Crystal record: Pb3CaNb2O9 (P-3m1)

Pb3CaNb2O9 was derived from Ba3SrNb2O9 (P-3m1) by replacing Sr by Ca, then replacing Ba by Pb.

How was it computed?
The geometry is from PBE (GPAW, 800 eV cutoff) under symmetry constraints. Single-point runs followed with the hybrid HSE06 (VASP). Values from the machine-learned potential SevenNet-0 follow a separate relaxation.

Computing times, on virtual CPUs of a shared server
Method | k-points | One run
PBE (GPAW) | 5×5×4 | 4.2 min on 6 CPUs
r2SCAN+rVV10 (VASP) | 5×5×4 | not given
HSE06 (VASP) | 3×3×2 | not given
SevenNet-0 | n/a | under 1 s on 1 CPU
One run is the wall time to compute the 15-atom cell from scratch, at fixed geometry with those k-points, plus any analysis of its bands, orbitals and charges, which differs between methods.

A machine-learned potential finds that this structure, once disturbed, distorts and gains at least 47 meV per atom. The HSE06 k-mesh misses a band edge, which was reached by a step of 0.34 eV along the PBE bands. Spin-orbit coupling is left out of the properties listed below, though the crystal holds Pb.

Where are the atoms?
data_Pb3CaNb2O9
_symmetry_space_group_name_H-M 'P-3m1'
_symmetry_Int_Tables_number 164
_cell_length_a 5.86
_cell_length_b 5.86
_cell_length_c 7.681
_cell_angle_alpha 90
_cell_angle_beta 90
_cell_angle_gamma 120
loop_
_atom_site_label
_atom_site_fract_x
_atom_site_fract_y
_atom_site_fract_z
O1 0.1699 0.3399 0.2981
O2 0 0.5 0
Ca1 0 0 0.5
Nb1 0.3333 0.6667 0.1907
Pb1 0 0 0
Pb2 0.6667 0.3333 0.2406

What does the calculation predict?
Method | Band gap (eV) | Formation energy (eV/atom) | Volume per atom (Å³)
PBE | 2.73 | −2.125 | 15.23
HSE06 | 4.01 | n/a | n/a
SevenNet-0 | n/a | −2.089 | 15.45

In PBE the gap is nearly direct; the valence edge is mainly O p.

What is known of its stability?
At 0 K, SevenNet-0 finds it unstable, with imaginary vibration at the zone centre (down to 148i cm⁻¹).